Computed properties of RuCuCo (Imm2)

This crystal was modelled from RuIrCo (Imm2; itself made from Co by substitution) by replacing Ir by Cu.

We optimised the atoms and lattice with plane-wave PBE in VASP, keeping the symmetry. We then ran r2SCAN (VASP) on the result. For comparison we relaxed it with the machine-learned potential PET-OMat-S.

Computing times, on virtual CPUs of a shared server
Method | k-points | One run
PBE (VASP) | 14×14×14 | 4.3 min on 2 CPUs
r2SCAN (VASP) | 14×14×14 | 5.8 min on 6 CPUs
PET-OMat-S | n/a | under 1 s on 1 CPU
One run is the wall time to compute the 3-atom cell from scratch, at fixed geometry with those k-points, plus any analysis of its bands, orbitals and charges, which differs between methods.

The density of states is a broadened average over interpolated bands, and can be 20% or more from the value at the Fermi level itself. The Fermi velocity is from interpolated bands, which at times puts it 10 to 20% too low. Bulk RuCuCo was computed with parallel spins. At its relaxed geometry under PBE, the lower of two antiparallel starts ends within 15 meV per magnetic atom, so the true order is left open.

The crystal is orthorhombic (Imm2). Its primitive cell in POSCAR format:
RuCuCo
1.0
0 2.6055 0
0 0 3.5855
3.9226 -1.3028 -1.7928
Co Ru Cu
1 1 1
Direct
0.3372 0.3372 0.6744
0.9938 0.9938 0.9877
0.6689 0.6689 0.3379

Property | Method and value
Formation energy (eV/atom) | PBE gives 0.249, PET-OMat-S gives 0.251
Spin moment per atom (μB) | PBE gives 0.43, r2SCAN gives 0.97
Volume per atom (Å³) | PBE gives 12.22, PET-OMat-S gives 12.13
Bulk modulus (GPa) | PET-OMat-S gives 175
Density of states at E_F (states/eV per atom) | PBE gives 1.25, r2SCAN gives 0.89
Mean Fermi velocity (10⁵ m/s) | PBE gives 2.3, r2SCAN gives 3.4

It has no band gap in PBE, and the states at the Fermi level are mainly Co d and Ru d.

At 0 K, PET-OMat-S finds no imaginary vibration in a supercell of 48 atoms. In PBE it is unstable against its elements.